Monoclinic Ta2MoWSi2C6 from first principles

This crystal was modelled from TaMoSiC3 (P3m1; itself made from SiC by substitution) by replacing 50% of the Mo by W in an ordered pattern.

Method
We optimised the atoms and lattice with plane-wave r2SCAN, keeping the symmetry. For comparison we relaxed it with the hybrid HSE06 and PBEsol.

Computing times, on virtual CPUs of a shared AMD EPYC server
Method | k-points | One run
r2SCAN | 9×9×9 | 2.9 min on 2 CPUs
PBEsol | 9×9×9 | 3.5 min on 1 CPU
r2SCAN+D3(BJ)-ATM | 9×9×9 | 3.3 min on 1 CPU
HSE06 | 9×9×9 | 2.2 min on 16 CPUs
PBEsol+DMFT (w2dynamics) | 12×6×12 | not given
One run is the wall time to compute the 12-atom cell from scratch, at fixed geometry with those k-points, plus any analysis of its bands, orbitals and charges, which differs between methods. DMFT's k-points and times are for primitive cells, which can have fewer atoms, and one run covers its bands and all the iterations of its loop.

The formation energy's elemental references include diamond-cubic C. HSE06 tends to make a metal's bands too wide and its moments too large, so a GGA is often nearer to measurement. The density of states is a broadened average over interpolated bands, and can be 20% or more from the value at the Fermi level itself.

Structure
data_Ta2MoWSi2C6
_symmetry_space_group_name_H-M 'Cm'
_symmetry_Int_Tables_number 8
_cell_length_a 17.781
_cell_length_b 3.185
_cell_length_c 5.514
_cell_angle_alpha 90
_cell_angle_beta 107.97
_cell_angle_gamma 90
loop_
_atom_site_label
_atom_site_fract_x
_atom_site_fract_y
_atom_site_fract_z
C1 0.9876 0 0.9818
C2 0.4883 0 0.4925
C3 0.8409 0 0.174
C4 0.3423 0 0.6766
C5 0.1686 0 0.8331
C6 0.6598 0 0.3321
Si1 0.3739 0 0.3754
Si2 0.8739 0 0.8725
W1 0.715 0 0.0587
Mo1 0.2162 0 0.5384
Ta1 0.0445 0 0.71
Ta2 0.5388 0 0.205

Properties
Property | r2SCAN | HSE06 | PBEsol
Formation energy (eV/atom) | 0.120 | 0.218 | 0.215
Volume per atom (Å³) | 12.38 | 12.25 | 12.22
Bulk modulus (GPa) | 223 | n/a | 221
Density of states within 0.4 eV of E_F (states/eV per atom) | 0.39 | 0.26 | 0.40

It has no band gap in r2SCAN, and the states at the Fermi level are mainly Mo d, Ta d and W d. It has none in HSE06 either. Dynamical mean-field theory (PBEsol+DMFT in w2dynamics; U = 3.2 eV and J = 0.53 eV on Mo d) describes the paramagnet at 600 K. Such results depend on U and J. The paramagnet is a Fermi liquid. It has a mass enhancement of 1.1 and no large unscreened d moment.

Stability
At 0 K, PBEsol finds no imaginary vibration at the zone centre. In r2SCAN it is unstable against its elements.